Relaxed structures: Mo2SSe2Te

A uniaxial stress strained Mo2SSe2Te along [010]. Positive strain is tensile. Indices refer to the conventional cell of the ordered crystal (Pm). On the hexagonal axes of the simpler crystal in which Se and Te aren't told apart, [010] is of the type <11-20>. The atoms and the rest of the lattice relaxed, so that the only stress is the imposed one.

Mo2SSe2Te (Pm), relaxed in rev-vdW-DF2 (Quantum ESPRESSO):
{"group": "Pm", "cell": {"a": 5.75, "b": 3.328, "c": 13.238, "beta": 90.0}, "sites": [["Mo", "1a", 0.1713, 0, 0.2508], ["Mo", "1a", 0.8285, 0, 0.7605], ["Mo", "1b", 0.3362, 0.5, 0.7608], ["Mo", "1b", 0.664, 0.5, 0.2507], ["S", "1a", 0.1658, 0, 0.8723], ["S", "1b", 0.6659, 0.5, 0.8749], ["Se", "1a", 0.8339, 0, 0.3746], ["Se", "1b", 0.3339, 0.5, 0.1242], ["Se", "1b", 0.3344, 0.5, 0.3771], ["Se", "1b", 0.6658, 0.5, 0.6332], ["Te", "1a", 0.1653, 0, 0.6151], ["Te", "1a", 0.835, 0, 0.1058]]}

Mo2SSe2Te (Pm), -1% uniaxial strain along [010], relaxed in r2SCAN+D3(BJ) (VASP):
{"group": "Pm", "cell": {"a": 5.759, "b": 3.291, "c": 13.212, "beta": 90.01}, "sites": [["Mo", "1a", 0.1714, 0, 0.2506], ["Mo", "1a", 0.8283, 0, 0.7602], ["Mo", "1b", 0.3359, 0.5, 0.7605], ["Mo", "1b", 0.6642, 0.5, 0.2505], ["S", "1a", 0.1646, 0, 0.8716], ["S", "1b", 0.6651, 0.5, 0.8742], ["Se", "1a", 0.8352, 0, 0.3739], ["Se", "1b", 0.3348, 0.5, 0.1246], ["Se", "1b", 0.3353, 0.5, 0.3765], ["Se", "1b", 0.6648, 0.5, 0.6334], ["Te", "1a", 0.1643, 0, 0.6165], ["Te", "1a", 0.836, 0, 0.1073]]}

Mo2SSe2Te (Pm), -1% uniaxial strain along [010], relaxed in rev-vdW-DF2 (Quantum ESPRESSO):
{"group": "Pm", "cell": {"a": 5.763, "b": 3.295, "c": 13.264, "beta": 90.01}, "sites": [["Mo", "1a", 0.1714, 0, 0.2507], ["Mo", "1a", 0.8284, 0, 0.7606], ["Mo", "1b", 0.336, 0.5, 0.7609], ["Mo", "1b", 0.6641, 0.5, 0.2507], ["S", "1a", 0.1649, 0, 0.8724], ["S", "1b", 0.6649, 0.5, 0.875], ["Se", "1a", 0.8349, 0, 0.3747], ["Se", "1b", 0.3348, 0.5, 0.1241], ["Se", "1b", 0.3354, 0.5, 0.3772], ["Se", "1b", 0.6648, 0.5, 0.6331], ["Te", "1a", 0.1643, 0, 0.615], ["Te", "1a", 0.8359, 0, 0.1057]]}

Mo2SSe2Te (Pm), -2% uniaxial strain along [010], relaxed in r2SCAN+D3(BJ) (VASP):
{"group": "Pm", "cell": {"a": 5.771, "b": 3.257, "c": 13.236, "beta": 90.01}, "sites": [["Mo", "1a", 0.1715, 0, 0.2506], ["Mo", "1a", 0.8282, 0, 0.7603], ["Mo", "1b", 0.3358, 0.5, 0.7605], ["Mo", "1b", 0.6643, 0.5, 0.2505], ["S", "1a", 0.1637, 0, 0.8718], ["S", "1b", 0.6642, 0.5, 0.8743], ["Se", "1a", 0.8361, 0, 0.374], ["Se", "1b", 0.3357, 0.5, 0.1245], ["Se", "1b", 0.3362, 0.5, 0.3766], ["Se", "1b", 0.664, 0.5, 0.6333], ["Te", "1a", 0.1634, 0, 0.6164], ["Te", "1a", 0.8369, 0, 0.1071]]}

Mo2SSe2Te (Pm), -2% uniaxial strain along [010], relaxed in rev-vdW-DF2 (Quantum ESPRESSO):
{"group": "Pm", "cell": {"a": 5.775, "b": 3.261, "c": 13.291, "beta": 90.02}, "sites": [["Mo", "1a", 0.1714, 0, 0.2507], ["Mo", "1a", 0.8283, 0, 0.7606], ["Mo", "1b", 0.3359, 0.5, 0.7609], ["Mo", "1b", 0.6642, 0.5, 0.2507], ["S", "1a", 0.1641, 0, 0.8726], ["S", "1b", 0.664, 0.5, 0.8751], ["Se", "1a", 0.8358, 0, 0.3747], ["Se", "1b", 0.3357, 0.5, 0.124], ["Se", "1b", 0.3364, 0.5, 0.3772], ["Se", "1b", 0.664, 0.5, 0.6331], ["Te", "1a", 0.1634, 0, 0.615], ["Te", "1a", 0.8368, 0, 0.1055]]}

Mo2SSe2Te (Pm), -3% uniaxial strain along [010], relaxed in r2SCAN+D3(BJ) (VASP):
{"group": "Pm", "cell": {"a": 5.784, "b": 3.224, "c": 13.258, "beta": 90.01}, "sites": [["Mo", "1a", 0.1716, 0, 0.2506], ["Mo", "1a", 0.828, 0, 0.7603], ["Mo", "1b", 0.3356, 0.5, 0.7606], ["Mo", "1b", 0.6644, 0.5, 0.2506], ["S", "1a", 0.1629, 0, 0.8719], ["S", "1b", 0.6632, 0.5, 0.8744], ["Se", "1a", 0.8369, 0, 0.3742], ["Se", "1b", 0.3366, 0.5, 0.1243], ["Se", "1b", 0.3372, 0.5, 0.3767], ["Se", "1b", 0.6632, 0.5, 0.6332], ["Te", "1a", 0.1626, 0, 0.6162], ["Te", "1a", 0.8377, 0, 0.107]]}

Mo2SSe2Te (Pm), -3% uniaxial strain along [010], relaxed in rev-vdW-DF2 (Quantum ESPRESSO):
{"group": "Pm", "cell": {"a": 5.787, "b": 3.228, "c": 13.316, "beta": 90.02}, "sites": [["Mo", "1a", 0.1714, 0, 0.2506], ["Mo", "1a", 0.8283, 0, 0.7606], ["Mo", "1b", 0.3358, 0.5, 0.761], ["Mo", "1b", 0.6643, 0.5, 0.2507], ["S", "1a", 0.1633, 0, 0.8727], ["S", "1b", 0.6631, 0.5, 0.8752], ["Se", "1a", 0.8367, 0, 0.3749], ["Se", "1b", 0.3365, 0.5, 0.1238], ["Se", "1b", 0.3374, 0.5, 0.3773], ["Se", "1b", 0.6631, 0.5, 0.633], ["Te", "1a", 0.1625, 0, 0.6149], ["Te", "1a", 0.8377, 0, 0.1053]]}

Mo2SSe2Te (Pm), -3% uniaxial strain along [010], other dimensions held, relaxed in r2SCAN+D3(BJ) (VASP):
{"group": "Pm", "cell": {"a": 5.746, "b": 3.224, "c": 13.192, "beta": 90.01}, "sites": [["Mo", "1a", 0.1712, 0, 0.2507], ["Mo", "1a", 0.8285, 0, 0.7603], ["Mo", "1b", 0.3357, 0.5, 0.7606], ["Mo", "1b", 0.6644, 0.5, 0.2506], ["S", "1a", 0.1636, 0, 0.8728], ["S", "1b", 0.6638, 0.5, 0.8751], ["Se", "1a", 0.8363, 0, 0.3752], ["Se", "1b", 0.3359, 0.5, 0.1235], ["Se", "1b", 0.3366, 0.5, 0.3775], ["Se", "1b", 0.6638, 0.5, 0.6323], ["Te", "1a", 0.1632, 0, 0.6153], ["Te", "1a", 0.8371, 0, 0.1061]]}

Mo2SSe2Te (Pm), -3% uniaxial strain along [010], other dimensions held, relaxed in rev-vdW-DF2 (Quantum ESPRESSO):
{"group": "Pm", "cell": {"a": 5.75, "b": 3.228, "c": 13.238, "beta": 90.0}, "sites": [["Mo", "1a", 0.1712, 0, 0.2507], ["Mo", "1a", 0.8284, 0, 0.7607], ["Mo", "1b", 0.3356, 0.5, 0.761], ["Mo", "1b", 0.6645, 0.5, 0.2507], ["S", "1a", 0.1637, 0, 0.8737], ["S", "1b", 0.6633, 0.5, 0.876], ["Se", "1a", 0.8361, 0, 0.376], ["Se", "1b", 0.3362, 0.5, 0.1229], ["Se", "1b", 0.337, 0.5, 0.3782], ["Se", "1b", 0.6636, 0.5, 0.632], ["Te", "1a", 0.163, 0, 0.6138], ["Te", "1a", 0.8373, 0, 0.1043]]}
